CdNSe3 (R-3)

CdNSe3 was derived from CdPSe3 (R-3) by replacing P by N.

Method
We optimised the atoms and lattice with plane-wave r2SCAN+D3(BJ) in our DFT code, keeping the symmetry. For comparison we relaxed it with the hybrid HSE06+D3(BJ) (our DFT code) and rVV10 (our DFT code).

Computing times, on virtual CPUs of a shared AMD EPYC server
Method | k-points | One run
r2SCAN+D3(BJ) (our DFT code) | 6×6×6 | 69 s on 1 CPU
rVV10 (our DFT code) | 6×6×6 | 47 s on 1 CPU
r2SCAN+D4 (VASP) | 6×6×6 | not given
mBEEF (VASP) | 6×6×6 | not given
HSE06+D3(BJ) (our DFT code) | 6×6×6 | 70 s on 8 CPUs
One run is the wall time to compute the 10-atom cell from scratch, at fixed geometry with those k-points, plus any analysis of its bands, orbitals and charges, which differs between methods.

HSE06+D3(BJ) (our DFT code): In tests on layered crystals, this functional made a layer's own lattice about 1% too small, and put the layers about 3% too close. HSE06+D3(BJ) tends to make a metal's bands too wide and its moments too large, so a GGA is often nearer to measurement. The density of states is a broadened average over interpolated bands, and can be 20% or more from the value at the Fermi level itself.

Structure
The crystal is trigonal, R-3 (No. 148, hexagonal axes), with a = 6.087 Å, c = 19.630 Å. Its sites are N 6c (0, 0, 0.4216); Se 18f (0.0027, 0.4010, 0.2562); Cd 6c (0, 0, 0.1923).

Properties
Formation energy (eV/atom): r2SCAN+D3(BJ) gives 0.201, HSE06+D3(BJ) gives 0.241, rVV10 gives 0.239
Volume per atom (Å³): r2SCAN+D3(BJ) gives 21.00, HSE06+D3(BJ) gives 19.98, rVV10 gives 22.02
Bulk modulus (GPa): rVV10 gives 41
Density of states at E_F (states/eV per atom): r2SCAN+D3(BJ) gives 0.17, HSE06+D3(BJ) gives 0.13, rVV10 gives 0.20
Shear modulus (GPa): rVV10 gives 14
Highest phonon at Γ (cm⁻¹): r2SCAN+D3(BJ) gives 676, HSE06+D3(BJ) gives 729, rVV10 gives 608

It has no band gap in r2SCAN+D3(BJ), and the states at the Fermi level are mainly Se p and N p. It has none in HSE06+D3(BJ) either.

Stability
At 0 K, r2SCAN+D3(BJ) finds no imaginary vibration at the zone centre. In r2SCAN+D3(BJ) it is unstable against its elements.